Relaxed structures: InAlAsSb

In InAlAsSb, one Sb atom in 8 (next to 1 Al and 3 In) was replaced by Sn or Te. All runs used one cell of 32 atoms, in which the atoms and the lattice relaxed.

InAlAsSb (R3m), relaxed in r2SCAN:
{"group": "R3m", "cell": {"a": 4.334, "c": 42.64}, "sites": [["Al", "3a", 0, 0, 0.2473], ["Al", "3a", 0, 0, 0.9978], ["As", "3a", 0, 0, 0.5646], ["As", "3a", 0, 0, 0.8149], ["In", "3a", 0, 0, 0.5021], ["In", "3a", 0, 0, 0.7532], ["Sb", "3a", 0, 0, 0.0601], ["Sb", "3a", 0, 0, 0.31]]}

InAlAsSb (R3m), relaxed in r2SCAN+rVV10:
{"group": "R3m", "cell": {"a": 4.317, "c": 42.486}, "sites": [["Al", "3a", 0, 0, 0.2472], ["Al", "3a", 0, 0, 0.9979], ["As", "3a", 0, 0, 0.5646], ["As", "3a", 0, 0, 0.8149], ["In", "3a", 0, 0, 0.5021], ["In", "3a", 0, 0, 0.7533], ["Sb", "3a", 0, 0, 0.0601], ["Sb", "3a", 0, 0, 0.31]]}

Sn substituting for Sb (next to 1 Al and 3 In) in InAlAsSb (R3m), 1 in 8, spin-polarized, relaxed in r2SCAN:
{"group": "R3m", "cell": {"a": 8.623, "c": 42.988}, "sites": [["Al", "3a", 0, 0, 0.2527], ["Al", "3a", 0, 0, 0.5034], ["Al", "9b", 0.1667, 0.3334, 0.8354], ["Al", "9b", 0.1673, 0.3345, 0.5861], ["As", "3a", 0, 0, 0.6857], ["As", "3a", 0, 0, 0.9357], ["As", "9b", 0.0007, 0.5004, 0.6847], ["As", "9b", 0.1669, 0.3338, 0.2688], ["In", "3a", 0, 0, 0.7473], ["In", "3a", 0, 0, 0.9973], ["In", "9b", 0.1671, 0.3343, 0.3308], ["In", "9b", 0.1713, 0.3426, 0.0789], ["Sb", "3a", 0, 0, 0.1903], ["Sb", "9b", 0.1674, 0.3347, 0.5239], ["Sb", "9b", 0.1689, 0.3378, 0.7732], ["Sn", "3a", 0, 0, 0.4422]]}

Sn substituting for Sb (next to 1 Al and 3 In) in InAlAsSb (R3m), 1 in 8, spin-polarized, relaxed in PBEsol:
{"group": "R3m", "cell": {"a": 8.591, "c": 42.869}, "sites": [["Al", "3a", 0, 0, 0.4963], ["Al", "3a", 0, 0, 0.7471], ["Al", "9b", 0.0004, 0.5002, 0.498], ["Al", "9b", 0.0014, 0.5007, 0.7471], ["As", "3a", 0, 0, 0.0642], ["As", "3a", 0, 0, 0.3142], ["As", "9b", 0.0006, 0.5003, 0.0645], ["As", "9b", 0.1669, 0.3337, 0.6488], ["In", "3a", 0, 0, 0.0027], ["In", "3a", 0, 0, 0.2527], ["In", "9b", 0.0014, 0.5007, 0.0026], ["In", "9b", 0.0102, 0.5051, 0.2547], ["Sb", "3a", 0, 0, 0.8096], ["Sb", "9b", 0.002, 0.501, 0.8093], ["Sb", "9b", 0.0053, 0.5026, 0.5602], ["Sn", "3a", 0, 0, 0.5575]]}

Sn substituting for Sb (next to 1 Al and 3 In) in InAlAsSb (R3m), 1 in 8, spin-polarized, relaxed in r2SCAN+rVV10:
{"group": "R3m", "cell": {"a": 8.587, "c": 42.842}, "sites": [["Al", "3a", 0, 0, 0.4965], ["Al", "3a", 0, 0, 0.7472], ["Al", "9b", 0.0002, 0.5001, 0.498], ["Al", "9b", 0.0013, 0.5007, 0.7472], ["As", "3a", 0, 0, 0.0643], ["As", "3a", 0, 0, 0.3142], ["As", "9b", 0.0005, 0.5003, 0.0645], ["As", "9b", 0.167, 0.3339, 0.6487], ["In", "3a", 0, 0, 0.0026], ["In", "3a", 0, 0, 0.2528], ["In", "9b", 0.0011, 0.5006, 0.0025], ["In", "9b", 0.0098, 0.5049, 0.2546], ["Sb", "3a", 0, 0, 0.8096], ["Sb", "9b", 0.0017, 0.5008, 0.8094], ["Sb", "9b", 0.0048, 0.5024, 0.5602], ["Sn", "3a", 0, 0, 0.5577]]}

Te substituting for Sb (next to 1 Al and 3 In) in InAlAsSb (R3m), 1 in 8, relaxed in r2SCAN:
{"group": "R3m", "cell": {"a": 8.691, "c": 42.844}, "sites": [["Al", "3a", 0, 0, 0.2534], ["Al", "3a", 0, 0, 0.5039], ["Al", "9b", 0.0004, 0.5002, 0.2534], ["Al", "9b", 0.1671, 0.3342, 0.8362], ["As", "3a", 0, 0, 0.6842], ["As", "3a", 0, 0, 0.9352], ["As", "9b", 0, 0.5, 0.9353], ["As", "9b", 0.1672, 0.3343, 0.0179], ["In", "3a", 0, 0, 0.7451], ["In", "3a", 0, 0, 0.9975], ["In", "9b", 0.0136, 0.5068, 0.7456], ["In", "9b", 0.1668, 0.3336, 0.3308], ["Sb", "3a", 0, 0, 0.1905], ["Sb", "9b", 0.0051, 0.5026, 0.4406], ["Sb", "9b", 0.1671, 0.3342, 0.5237], ["Te", "3a", 0, 0, 0.4404]]}

Te substituting for Sb (next to 1 Al and 3 In) in InAlAsSb (R3m), 1 in 8, relaxed in PBEsol:
{"group": "R3m", "cell": {"a": 8.661, "c": 42.65}, "sites": [["Al", "3a", 0, 0, 0.4963], ["Al", "3a", 0, 0, 0.7465], ["Al", "9b", 0.0008, 0.5004, 0.4971], ["Al", "9b", 0.1669, 0.3338, 0.0798], ["As", "3a", 0, 0, 0.0648], ["As", "3a", 0, 0, 0.3161], ["As", "9b", 0.001, 0.5005, 0.3155], ["As", "9b", 0.1667, 0.3335, 0.3981], ["In", "3a", 0, 0, 0.0025], ["In", "3a", 0, 0, 0.2552], ["In", "9b", 0, 0.5, 0.0026], ["In", "9b", 0.1736, 0.3472, 0.5877], ["Sb", "3a", 0, 0, 0.8094], ["Sb", "9b", 0.0008, 0.5004, 0.8096], ["Sb", "9b", 0.1696, 0.3392, 0.8928], ["Te", "3a", 0, 0, 0.5599]]}

Te substituting for Sb (next to 1 Al and 3 In) in InAlAsSb (R3m), 1 in 8, relaxed in r2SCAN+rVV10:
{"group": "R3m", "cell": {"a": 8.655, "c": 42.647}, "sites": [["Al", "3a", 0, 0, 0.2536], ["Al", "3a", 0, 0, 0.5039], ["Al", "9b", 0.0007, 0.5003, 0.2535], ["Al", "9b", 0.1671, 0.3341, 0.8362], ["As", "3a", 0, 0, 0.684], ["As", "3a", 0, 0, 0.9352], ["As", "9b", 0, 0.5, 0.9352], ["As", "9b", 0.1672, 0.3344, 0.0178], ["In", "3a", 0, 0, 0.7449], ["In", "3a", 0, 0, 0.9975], ["In", "9b", 0.0141, 0.507, 0.7456], ["In", "9b", 0.1667, 0.3334, 0.3307], ["Sb", "3a", 0, 0, 0.1906], ["Sb", "9b", 0.0056, 0.5028, 0.4406], ["Sb", "9b", 0.1671, 0.3341, 0.5237], ["Te", "3a", 0, 0, 0.4402]]}
